Computed properties of CdHgZn2S4 (Amm2)

CdHgZn2S4 was built from CdHgZn2Te4 (Amm2; itself made from HgTe by substitution) by replacing Te by S.

How was it computed?
We optimised the atoms and lattice with plane-wave r2SCAN in our DFT code, keeping the symmetry. We then ran the hybrid HSE06 (VASP) on the result.

Computing times, on virtual CPUs of a shared Intel Xeon server
Method | k-points | One run
r2SCAN (our DFT code) | 6×4×4 | 82 s on 1 CPU
GLLB-SC (GPAW) | 6×4×4 | not given
HSE06 (VASP) | 3×2×2 | not given
One run is the wall time to compute the 8-atom cell from scratch, at fixed geometry with those k-points, plus any analysis of its bands, orbitals and charges, which differs between methods.

Spin-orbit coupling is left out of the properties listed below, though the crystal holds Hg. The formation energy's elemental references include the S8 molecule. For the thermal conductivity, force constants were fitted to randomly displaced supercells, with k-meshes of their own, for the phonons' Boltzmann equation with three-phonon, four-phonon and isotope scattering. The crystal is perfect, ordered and at its 0 K volume, and conduction and scattering by electrons are left out. With r2SCAN or PBEsol, half of about 90 measured crystals came within a fifth and nine in ten within a factor of 2, not counting the softest and most anharmonic, for which no value is given. A random alloy can conduct several times less than an ordered one, and tens of times less if its masses differ widely. A learned potential lacks long-range dipole forces, and is typically 10 to 25% from DFT.

Where are the atoms?
The crystal is orthorhombic (Amm2). Its primitive cell in POSCAR format:
CdHgZn2S4
1.0
3.9603 0 0
0 3.9565 5.7275
0 -3.9565 5.7275
Zn Cd S Hg
2 1 4 1
Direct
0 0.5013 0.9987
0 0.9987 0.5013
0.5 0.5003 0.5003
0 0.6376 0.6376
0 0.1403 0.1403
0.5 0.1125 0.6095
0.5 0.6095 0.1125
0.5 0.9998 0.9998

What does the calculation predict?
Method | Band gap (eV) | Formation energy (eV/atom) | Volume per atom (Å³) | Mean lattice thermal conductivity at 300 K (W/(m K))
r2SCAN | 1.28 | −0.744 | 22.44 | 3.53
HSE06 | 1.97 | n/a | n/a | n/a

In r2SCAN the gap is direct; the valence edge is mainly S p; the conduction edge is mainly Hg s, S s and Zn s.

What is known of its stability?
At 0 K, r2SCAN finds no imaginary vibration at the zone centre.